Relaxed structures: TiO2

Biaxial strain was applied to TiO2 in the (100) plane. Positive strain is tensile. The atoms and the rest of the lattice relaxed, so that the only stress is the imposed one.

TiO2 (Pbcn), -2% biaxial strain in the (100) plane, relaxed in LDA (VASP):
{"group": "Pbcn", "cell": {"a": 4.607, "b": 5.337, "c": 4.756}, "sites": [["O", "8d", 0.2268, 0.1138, 0.4196], ["Ti", "4c", 0, 0.1803, 0.75]]}

TiO2 (Pbcn), -1% biaxial strain in the (100) plane, relaxed in LDA (VASP):
{"group": "Pbcn", "cell": {"a": 4.556, "b": 5.392, "c": 4.805}, "sites": [["O", "8d", 0.2274, 0.1159, 0.4188], ["Ti", "4c", 0, 0.1763, 0.75]]}

TiO2 (Pbcn), +1% biaxial strain in the (100) plane, relaxed in LDA (VASP):
{"group": "Pbcn", "cell": {"a": 4.455, "b": 5.5, "c": 4.902}, "sites": [["O", "8d", 0.2287, 0.1193, 0.418], ["Ti", "4c", 0, 0.1696, 0.75]]}

TiO2 (Pbcn), +2% biaxial strain in the (100) plane, relaxed in LDA (VASP):
{"group": "Pbcn", "cell": {"a": 4.405, "b": 5.555, "c": 4.951}, "sites": [["O", "8d", 0.2294, 0.1207, 0.4178], ["Ti", "4c", 0, 0.167, 0.75]]}

TiO2 (Pbcn), +2% biaxial strain in the (100) plane, other dimensions held, relaxed in LDA (VASP):
{"group": "Pbcn", "cell": {"a": 4.505, "b": 5.555, "c": 4.951}, "sites": [["O", "8d", 0.227, 0.122, 0.4175], ["Ti", "4c", 0, 0.1702, 0.75]]}
